Relaxed structures: Sr4GeS5

Hydrostatic pressure was applied to Sr4GeS5. The atoms and the lattice relaxed at each pressure.

Sr4GeS5 (I4), relaxed in r2SCAN+rVV10 (our DFT code):
{"group": "I4", "cell": {"a": 9.37, "c": 5.974}, "sites": [["Ge", "2a", 0, 0, 0.4675], ["S", "2a", 0, 0, 0.0721], ["S", "8c", 0.0974, 0.2937, 0.4974], ["Sr", "8c", 0.1005, 0.2995, 0.9987]]}

Sr4GeS5 (I4), relaxed in HSE12s (our DFT code):
{"group": "I4", "cell": {"a": 9.392, "c": 5.991}, "sites": [["Ge", "2a", 0, 0, 0.4661], ["S", "2a", 0, 0, 0.0749], ["S", "8c", 0.0974, 0.2937, 0.4969], ["Sr", "8c", 0.1011, 0.2999, 0.9988]]}

Sr4GeS5 (I4), relaxed in optB88-vdW (SIESTA):
{"group": "I4", "cell": {"a": 9.444, "c": 6.01}, "sites": [["Ge", "2a", 0, 0, 0.4698], ["S", "2a", 0, 0, 0.0569], ["S", "8c", 0.0977, 0.2947, 0.4992], ["Sr", "8c", 0.1009, 0.2994, 0.0001]]}

Sr4GeS5 (I4), at 1 GPa, relaxed in HSE06 (our DFT code):
{"group": "I4", "cell": {"a": 9.339, "c": 5.959}, "sites": [["Ge", "2a", 0, 0, 0.4683], ["S", "2a", 0, 0, 0.0723], ["S", "8c", 0.0971, 0.293, 0.4972], ["Sr", "8c", 0.1006, 0.2996, 0.9987]]}

Sr4GeS5 (I4), at 1 GPa, relaxed in PBEsol (our DFT code):
{"group": "I4", "cell": {"a": 9.23, "c": 5.89}, "sites": [["Ge", "2a", 0, 0, 0.4722], ["S", "2a", 0, 0, 0.0653], ["S", "8c", 0.0966, 0.2917, 0.4978], ["Sr", "8c", 0.0996, 0.2991, 0.9989]]}

Sr4GeS5 (I4), at 1 GPa, relaxed in r2SCAN (our DFT code):
{"group": "I4", "cell": {"a": 9.355, "c": 5.966}, "sites": [["Ge", "2a", 0, 0, 0.4677], ["S", "2a", 0, 0, 0.0725], ["S", "8c", 0.0973, 0.2936, 0.4974], ["Sr", "8c", 0.1005, 0.2995, 0.9986]]}

Sr4GeS5 (I4), at 1 GPa, relaxed in r2SCAN+rVV10 (our DFT code):
{"group": "I4", "cell": {"a": 9.311, "c": 5.937}, "sites": [["Ge", "2a", 0, 0, 0.4702], ["S", "2a", 0, 0, 0.0717], ["S", "8c", 0.0972, 0.2931, 0.4973], ["Sr", "8c", 0.1, 0.2993, 0.9983]]}

Sr4GeS5 (I4), at 1 GPa, relaxed in HSE12s (our DFT code):
{"group": "I4", "cell": {"a": 9.331, "c": 5.952}, "sites": [["Ge", "2a", 0, 0, 0.4689], ["S", "2a", 0, 0, 0.0744], ["S", "8c", 0.0971, 0.2931, 0.4969], ["Sr", "8c", 0.1006, 0.2996, 0.9984]]}

Sr4GeS5 (I4), at 1 GPa, relaxed in optB88-vdW (SIESTA):
{"group": "I4", "cell": {"a": 9.384, "c": 5.969}, "sites": [["Ge", "2a", 0, 0, 0.472], ["S", "2a", 0, 0, 0.0554], ["S", "8c", 0.0975, 0.2943, 0.4992], ["Sr", "8c", 0.1004, 0.2993, 0]]}

Sr4GeS5 (I4), at 2 GPa, relaxed in HSE06 (our DFT code):
{"group": "I4", "cell": {"a": 9.283, "c": 5.922}, "sites": [["Ge", "2a", 0, 0, 0.4709], ["S", "2a", 0, 0, 0.0718], ["S", "8c", 0.0969, 0.2925, 0.4971], ["Sr", "8c", 0.1001, 0.2994, 0.9983]]}

Sr4GeS5 (I4), at 2 GPa, relaxed in PBEsol (our DFT code):
{"group": "I4", "cell": {"a": 9.177, "c": 5.855}, "sites": [["Ge", "2a", 0, 0, 0.4747], ["S", "2a", 0, 0, 0.0648], ["S", "8c", 0.0965, 0.2913, 0.4977], ["Sr", "8c", 0.0992, 0.2989, 0.9985]]}

Sr4GeS5 (I4), at 2 GPa, relaxed in r2SCAN+rVV10 (our DFT code):
{"group": "I4", "cell": {"a": 9.257, "c": 5.902}, "sites": [["Ge", "2a", 0, 0, 0.4728], ["S", "2a", 0, 0, 0.0715], ["S", "8c", 0.097, 0.2926, 0.4971], ["Sr", "8c", 0.0996, 0.2991, 0.9978]]}

Sr4GeS5 (I4), at 2 GPa, relaxed in TM (VASP):
{"group": "I4", "cell": {"a": 9.244, "c": 5.893}, "sites": [["Ge", "2a", 0, 0, 0.4796], ["S", "2a", 0, 0, 0.0752], ["S", "8c", 0.0966, 0.2917, 0.496], ["Sr", "8c", 0.099, 0.2988, 0.9964]]}

Sr4GeS5 (I4), at 2 GPa, relaxed in HSE12s (our DFT code):
{"group": "I4", "cell": {"a": 9.275, "c": 5.916}, "sites": [["Ge", "2a", 0, 0, 0.4715], ["S", "2a", 0, 0, 0.0741], ["S", "8c", 0.0969, 0.2926, 0.4967], ["Sr", "8c", 0.1001, 0.2993, 0.9979]]}

Sr4GeS5 (I4), at 2 GPa, relaxed in optB88-vdW (SIESTA):
{"group": "I4", "cell": {"a": 9.328, "c": 5.932}, "sites": [["Ge", "2a", 0, 0, 0.4745], ["S", "2a", 0, 0, 0.0547], ["S", "8c", 0.0974, 0.2938, 0.4991], ["Sr", "8c", 0.1, 0.2991, 0.9996]]}

Sr4GeS5 (I4), at 4 GPa, relaxed in HSE06 (our DFT code):
{"group": "I4", "cell": {"a": 9.182, "c": 5.857}, "sites": [["Ge", "2a", 0, 0, 0.4756], ["S", "2a", 0, 0, 0.0714], ["S", "8c", 0.0966, 0.2917, 0.4968], ["Sr", "8c", 0.0992, 0.299, 0.9975]]}

Sr4GeS5 (I4), at 4 GPa, relaxed in PBEsol (our DFT code):
{"group": "I4", "cell": {"a": 9.083, "c": 5.792}, "sites": [["Ge", "2a", 0, 0, 0.4792], ["S", "2a", 0, 0, 0.064], ["S", "8c", 0.0963, 0.2905, 0.4975], ["Sr", "8c", 0.0984, 0.2988, 0.9978]]}

Sr4GeS5 (I4), at 4 GPa, relaxed in r2SCAN (our DFT code):
{"group": "I4", "cell": {"a": 9.197, "c": 5.866}, "sites": [["Ge", "2a", 0, 0, 0.4751], ["S", "2a", 0, 0, 0.072], ["S", "8c", 0.0968, 0.2922, 0.4969], ["Sr", "8c", 0.0992, 0.2989, 0.9973]]}

Sr4GeS5 (I4), at 4 GPa, relaxed in r2SCAN+rVV10 (our DFT code):
{"group": "I4", "cell": {"a": 9.16, "c": 5.841}, "sites": [["Ge", "2a", 0, 0, 0.4774], ["S", "2a", 0, 0, 0.0715], ["S", "8c", 0.0967, 0.2918, 0.4968], ["Sr", "8c", 0.0988, 0.2988, 0.997]]}

Sr4GeS5 (I4), at 4 GPa, relaxed in TM (VASP):
{"group": "I4", "cell": {"a": 9.145, "c": 5.834}, "sites": [["Ge", "2a", 0, 0, 0.4803], ["S", "2a", 0, 0, 0.0722], ["S", "8c", 0.0964, 0.2908, 0.4964], ["Sr", "8c", 0.0983, 0.2988, 0.9966]]}

Sr4GeS5 (I4), at 4 GPa, relaxed in HSE12s (our DFT code):
{"group": "I4", "cell": {"a": 9.176, "c": 5.852}, "sites": [["Ge", "2a", 0, 0, 0.4761], ["S", "2a", 0, 0, 0.0739], ["S", "8c", 0.0966, 0.2918, 0.4964], ["Sr", "8c", 0.0993, 0.299, 0.9971]]}

Sr4GeS5 (I4), at 4 GPa, relaxed in optB88-vdW (SIESTA):
{"group": "I4", "cell": {"a": 9.229, "c": 5.867}, "sites": [["Ge", "2a", 0, 0, 0.4785], ["S", "2a", 0, 0, 0.0528], ["S", "8c", 0.0972, 0.2932, 0.499], ["Sr", "8c", 0.0994, 0.299, 0.9992]]}
